Relaxed structures: Ga3In2Sb5

Films of Ga3In2Sb5 with (11-20) faces were cut to different thicknesses. Each has the bulk's composition, and bare surfaces. Indices refer to the conventional cell of the ordered crystal (R3m). On the cubic axes of the simpler crystal in which In and Ga aren't told apart, (11-20) is of the type {110}. The in-plane lattice was held at the bulk's, and all atoms relaxed.

The (11-20) surface of Ga3In2Sb5 (R3m), 4.4 Å film, relaxed in PBEsol:
20
Lattice="18.3153 -0.003 0 -1.0753 7.6155 0 0 0 15.2192" pbc="T T F"
Sb 0.225 6.231 6.048
Sb 4.627 1.858 6.073
Sb 11.96 0.181 6.309
Sb 15.12 3.106 6.282
Sb 7.699 4.86 6.306
In 2.635 7.084 7.241
Ga 6.877 2.54 7.263
In 17.603 3.914 7.348
Ga 10.022 5.533 7.35
Ga 14.28 0.849 7.365
In 18.141 0.106 7.871
Ga 10.559 1.725 7.869
Ga 13.742 4.657 7.854
In 3.173 3.276 7.979
Ga 6.339 6.348 7.956
Sb 8.237 1.052 8.913
Sb 11.422 3.989 8.91
Sb 14.582 6.914 8.937
Sb 4.09 5.666 9.146
Sb 0.763 2.424 9.171

The (11-20) surface of Ga3In2Sb5 (R3m), 6.7 Å film, relaxed in PBEsol:
30
Lattice="18.3153 -0.003 0 -1.0753 7.6155 0 0 0 17.4384" pbc="T T F"
Sb 4.512 2.035 6.115
Sb -0.044 6.542 6.104
Sb 11.755 0.372 6.327
Sb 14.842 3.363 6.317
Sb 7.563 4.98 6.32
In 2.623 7.063 6.838
In 17.546 3.949 6.885
Ga 14.238 0.893 7.046
Ga 6.943 2.497 7.002
Ga 10.037 5.521 7.041
Sb 8.287 0.98 8.719
Ga 10.963 1.316 8.719
Sb 0.774 2.473 8.719
In 3.63 2.803 8.719
Sb 11.414 3.995 8.719
Ga 14.092 4.296 8.719
Sb 4.118 5.601 8.719
Ga 6.794 5.909 8.719
Sb 14.55 6.98 8.719
In -0.901 7.304 8.719
Ga 14.238 0.893 10.392
Ga 6.943 2.497 10.437
Ga 10.037 5.521 10.398
In 17.546 3.949 10.554
In 2.623 7.063 10.6
Sb 11.755 0.372 11.111
Sb 14.842 3.363 11.121
Sb 7.563 4.98 11.118
Sb 4.512 2.035 11.323
Sb -0.044 6.542 11.334

The (11-20) surface of Ga3In2Sb5 (R3m), 8.9 Å film, relaxed in PBEsol:
40
Lattice="18.3153 -0.003 0 -1.0753 7.6155 0 0 0 19.6576" pbc="T T F"
Sb 4.542 2.013 5.999
Sb -0.013 6.507 5.972
Sb 14.819 3.365 6.339
Sb 11.758 0.367 6.361
Sb 7.579 4.985 6.351
In 2.58 7.121 6.899
In 17.483 4.024 6.991
Ga 6.885 2.535 7.081
Ga 14.197 0.935 7.177
Ga 10.008 5.561 7.181
In 3.483 2.929 8.463
In -0.983 7.425 8.469
Ga 10.849 1.413 8.644
Ga 6.669 6.019 8.636
Ga 14.012 4.399 8.66
Sb 8.209 1.048 8.808
Sb 0.692 2.541 8.796
Sb 11.371 4.043 8.835
Sb 4.038 5.667 8.796
Sb 14.527 7.037 8.804
Sb 11.908 0.236 10.823
Sb 7.672 4.856 10.85
Sb 4.575 1.859 10.862
Sb 15.064 3.229 10.854
Sb 0.154 6.349 10.862
Ga 14.55 0.591 10.998
Ga 7.207 2.212 11.022
Ga 10.311 5.221 11.013
In -0.446 3.618 11.189
In 2.945 6.736 11.195
Ga 10.546 1.753 12.477
Ga 13.659 4.743 12.481
Ga 6.347 6.343 12.577
In 18.021 0.216 12.666
In 3.118 3.313 12.758
Sb 8.117 1.177 13.307
Sb 11.221 4.175 13.296
Sb 14.281 7.173 13.318
Sb 0.525 2.699 13.685
Sb 4.004 5.821 13.659
